Relaxed structures: PbSiCTe

In PbSiCTe, every Si atom was replaced by Ge or Sn. Each began in the structure of PbSiCTe, and the atoms and the lattice relaxed within its symmetry.

PbGeCTe (R3m), held on the lattice of PbSiCTe, relaxed in rVV10:
{"group": "R3m", "cell": {"a": 3.894, "c": 24.997}, "sites": [["C", "3a", 0, 0, 0.3943], ["Ge", "3a", 0, 0, 0.4692], ["Pb", "3a", 0, 0, 0.0213], ["Te", "3a", 0, 0, 0.8652]]}
